Relaxed structures: NiAl2O4

In NiAl2O4, one Al atom in 8 was replaced by Ag, Te or Pt. All runs used one cell of 28 atoms, in which the atoms and the lattice relaxed.

Ag substituting for Al in NiAl2O4 (I41/amd), 1 in 8, spin-polarized, relaxed in PBEsol:
{"group": "P2/m", "cell": {"a": 5.794, "b": 5.686, "c": 8.21, "beta": 92.51}, "sites": [["Ag", "1c", 0, 0, 0.5], ["Al", "1b", 0, 0.5, 0], ["Al", "1e", 0.5, 0.5, 0], ["Al", "1g", 0.5, 0, 0.5], ["Al", "4o", 0.2608, 0.2513, 0.2427], ["Ni", "2m", 0.2474, 0, 0.8724], ["Ni", "2n", 0.2359, 0.5, 0.6235], ["O", "2m", 0.0509, 0, 0.2227], ["O", "2m", 0.4831, 0, 0.2635], ["O", "2n", 0.0346, 0.5, 0.2307], ["O", "2n", 0.4839, 0.5, 0.232], ["O", "4o", 0.2541, 0.279, 0.0092], ["O", "4o", 0.2773, 0.2435, 0.4755]]}

Ag substituting for Al in NiAl2O4 (I41/amd), 1 in 8, spin-polarized, relaxed in r2SCAN:
{"group": "P2/m", "cell": {"a": 5.863, "b": 5.678, "c": 8.165, "beta": 92.92}, "sites": [["Ag", "1c", 0, 0, 0.5], ["Al", "1b", 0, 0.5, 0], ["Al", "1e", 0.5, 0.5, 0], ["Al", "1g", 0.5, 0, 0.5], ["Al", "4o", 0.2619, 0.2515, 0.2433], ["Ni", "2m", 0.2504, 0, 0.8691], ["Ni", "2n", 0.2342, 0.5, 0.6271], ["O", "2m", 0.0505, 0, 0.2301], ["O", "2m", 0.4778, 0, 0.2646], ["O", "2n", 0.0389, 0.5, 0.2312], ["O", "2n", 0.4828, 0.5, 0.2319], ["O", "4o", 0.2521, 0.2786, 0.01], ["O", "4o", 0.2792, 0.2429, 0.476]]}

Te substituting for Al in NiAl2O4 (I41/amd), 1 in 8, spin-polarized, relaxed in PBEsol:
{"group": "P2/m", "cell": {"a": 5.954, "b": 5.702, "c": 8.145, "beta": 93.16}, "sites": [["Al", "1b", 0, 0.5, 0], ["Al", "1e", 0.5, 0.5, 0], ["Al", "1g", 0.5, 0, 0.5], ["Al", "4o", 0.2696, 0.2535, 0.2392], ["Ni", "2m", 0.2539, 0, 0.8691], ["Ni", "2n", 0.2236, 0.5, 0.6393], ["O", "2m", 0.0535, 0, 0.2351], ["O", "2m", 0.4769, 0, 0.2637], ["O", "2n", 0.047, 0.5, 0.2313], ["O", "2n", 0.4831, 0.5, 0.2318], ["O", "4o", 0.2525, 0.2802, 0.0074], ["O", "4o", 0.2778, 0.2397, 0.4774], ["Te", "1c", 0, 0, 0.5]]}

Te substituting for Al in NiAl2O4 (I41/amd), 1 in 8, spin-polarized, relaxed in r2SCAN:
{"group": "P2/m", "cell": {"a": 6.002, "b": 5.703, "c": 8.13, "beta": 92.97}, "sites": [["Al", "1b", 0, 0.5, 0], ["Al", "1e", 0.5, 0.5, 0], ["Al", "1g", 0.5, 0, 0.5], ["Al", "4o", 0.2684, 0.2532, 0.2387], ["Ni", "2m", 0.2527, 0, 0.8663], ["Ni", "2n", 0.2324, 0.5, 0.6438], ["O", "2m", 0.0558, 0, 0.2347], ["O", "2m", 0.4738, 0, 0.2635], ["O", "2n", 0.049, 0.5, 0.2316], ["O", "2n", 0.4784, 0.5, 0.2314], ["O", "4o", 0.2527, 0.2806, 0.0072], ["O", "4o", 0.2774, 0.2371, 0.4781], ["Te", "1c", 0, 0, 0.5]]}

Pt substituting for Al in NiAl2O4 (I41/amd), 1 in 8, spin-polarized, relaxed in PBEsol:
{"group": "P2/m", "cell": {"a": 5.81, "b": 5.68, "c": 8.159, "beta": 92.22}, "sites": [["Al", "1b", 0, 0.5, 0], ["Al", "1e", 0.5, 0.5, 0], ["Al", "1g", 0.5, 0, 0.5], ["Al", "4o", 0.2607, 0.2532, 0.2439], ["Ni", "2m", 0.2569, 0, 0.8711], ["Ni", "2n", 0.2281, 0.5, 0.6304], ["O", "2m", 0.0377, 0, 0.2521], ["O", "2m", 0.473, 0, 0.2674], ["O", "2n", 0.039, 0.5, 0.2319], ["O", "2n", 0.4804, 0.5, 0.2348], ["O", "4o", 0.2505, 0.2771, 0.0123], ["O", "4o", 0.264, 0.2327, 0.481], ["Pt", "1c", 0, 0, 0.5]]}

Pt substituting for Al in NiAl2O4 (I41/amd), 1 in 8, spin-polarized, relaxed in r2SCAN:
{"group": "P2/m", "cell": {"a": 5.792, "b": 5.667, "c": 8.245, "beta": 92.92}, "sites": [["Al", "1b", 0, 0.5, 0], ["Al", "1e", 0.5, 0.5, 0], ["Al", "1g", 0.5, 0, 0.5], ["Al", "4o", 0.2634, 0.2531, 0.2428], ["Ni", "2m", 0.2576, 0, 0.8726], ["Ni", "2n", 0.2154, 0.5, 0.6232], ["O", "2m", 0.041, 0, 0.2476], ["O", "2m", 0.4759, 0, 0.2691], ["O", "2n", 0.0402, 0.5, 0.2284], ["O", "2n", 0.4848, 0.5, 0.2329], ["O", "4o", 0.251, 0.2762, 0.0135], ["O", "4o", 0.2656, 0.2327, 0.4769], ["Pt", "1c", 0, 0, 0.5]]}
